Relaxed structures: GaAl4P5

In GaAl4P5, every P atom was replaced by N, As or Sb. Each began in the structure of GaAl4P5, and the atoms and the lattice relaxed within its symmetry.

GaAl4P5 (R3m), relaxed in LDA (CP2K):
{"group": "R3m", "cell": {"a": 3.836, "c": 46.965}, "sites": [["Al", "3a", 0, 0, 0.2001], ["Al", "3a", 0, 0, 0.3998], ["Al", "3a", 0, 0, 0.6001], ["Al", "3a", 0, 0, 0.8], ["Ga", "3a", 0, 0, 0], ["P", "3a", 0, 0, 0.05], ["P", "3a", 0, 0, 0.2501], ["P", "3a", 0, 0, 0.4499], ["P", "3a", 0, 0, 0.65], ["P", "3a", 0, 0, 0.85]]}

GaAl4N5 (R3m), relaxed in PBEsol (our DFT code):
{"group": "R3m", "cell": {"a": 3.113, "c": 38.122}, "sites": [["Al", "3a", 0, 0, 0.1998], ["Al", "3a", 0, 0, 0.4009], ["Al", "3a", 0, 0, 0.5993], ["Al", "3a", 0, 0, 0.8002], ["Ga", "3a", 0, 0, 0.9999], ["N", "3a", 0, 0, 0.15], ["N", "3a", 0, 0, 0.3514], ["N", "3a", 0, 0, 0.5495], ["N", "3a", 0, 0, 0.7505], ["N", "3a", 0, 0, 0.9486]]}

GaAl4N5 (R3m), relaxed in LDA (CP2K):
{"group": "R3m", "cell": {"a": 3.085, "c": 37.785}, "sites": [["Al", "3a", 0, 0, 0.1997], ["Al", "3a", 0, 0, 0.4009], ["Al", "3a", 0, 0, 0.599], ["Al", "3a", 0, 0, 0.8003], ["Ga", "3a", 0, 0, 0.0001], ["N", "3a", 0, 0, 0.0516], ["N", "3a", 0, 0, 0.2494], ["N", "3a", 0, 0, 0.4506], ["N", "3a", 0, 0, 0.6484], ["N", "3a", 0, 0, 0.85]]}

GaAl4As5 (R3m), relaxed in LDA (CP2K):
{"group": "R3m", "cell": {"a": 3.981, "c": 48.739}, "sites": [["Al", "3a", 0, 0, 0.2], ["Al", "3a", 0, 0, 0.4], ["Al", "3a", 0, 0, 0.6001], ["Al", "3a", 0, 0, 0.8], ["As", "3a", 0, 0, 0.15], ["As", "3a", 0, 0, 0.35], ["As", "3a", 0, 0, 0.5501], ["As", "3a", 0, 0, 0.7499], ["As", "3a", 0, 0, 0.9499], ["Ga", "3a", 0, 0, 0.9999]]}

GaAl4Sb5 (R3m), relaxed in LDA (CP2K):
{"group": "R3m", "cell": {"a": 4.309, "c": 52.732}, "sites": [["Al", "3a", 0, 0, 0.2001], ["Al", "3a", 0, 0, 0.3998], ["Al", "3a", 0, 0, 0.6003], ["Al", "3a", 0, 0, 0.7999], ["Ga", "3a", 0, 0, 0], ["Sb", "3a", 0, 0, 0.15], ["Sb", "3a", 0, 0, 0.3498], ["Sb", "3a", 0, 0, 0.5501], ["Sb", "3a", 0, 0, 0.7498], ["Sb", "3a", 0, 0, 0.9502]]}

GaAl4As5 (R3m), held on the lattice of GaAl4P5, relaxed in PBEsol (our DFT code):
{"group": "R3m", "cell": {"a": 3.864, "c": 47.32}, "sites": [["Al", "3a", 0, 0, 0.2], ["Al", "3a", 0, 0, 0.3999], ["Al", "3a", 0, 0, 0.6001], ["Al", "3a", 0, 0, 0.8], ["As", "3a", 0, 0, 0.05], ["As", "3a", 0, 0, 0.2501], ["As", "3a", 0, 0, 0.4499], ["As", "3a", 0, 0, 0.6501], ["As", "3a", 0, 0, 0.85], ["Ga", "3a", 0, 0, 0]]}

GaAl4As5 (R3m), held on the lattice of GaAl4P5, relaxed in LDA (CP2K):
{"group": "R3m", "cell": {"a": 3.836, "c": 46.965}, "sites": [["Al", "3a", 0, 0, 0.2], ["Al", "3a", 0, 0, 0.3999], ["Al", "3a", 0, 0, 0.6], ["Al", "3a", 0, 0, 0.8], ["As", "3a", 0, 0, 0.0501], ["As", "3a", 0, 0, 0.2501], ["As", "3a", 0, 0, 0.45], ["As", "3a", 0, 0, 0.6499], ["As", "3a", 0, 0, 0.85], ["Ga", "3a", 0, 0, 0.0001]]}
